Relaxed structures: AlVC2

In AlVC2, every Al atom was replaced by Ga, In or Tl. Each began in the structure of AlVC2, and the atoms and the lattice relaxed within its symmetry.

GaVC2 (R3m), held on the lattice of AlVC2, relaxed in PBEsol (GPAW):
{"group": "R3m", "cell": {"a": 3.255, "c": 15.326}, "sites": [["C", "3a", 0, 0, 0.5078], ["C", "3a", 0, 0, 0.9937], ["Ga", "3a", 0, 0, 0.3722], ["V", "3a", 0, 0, 0.8763]]}
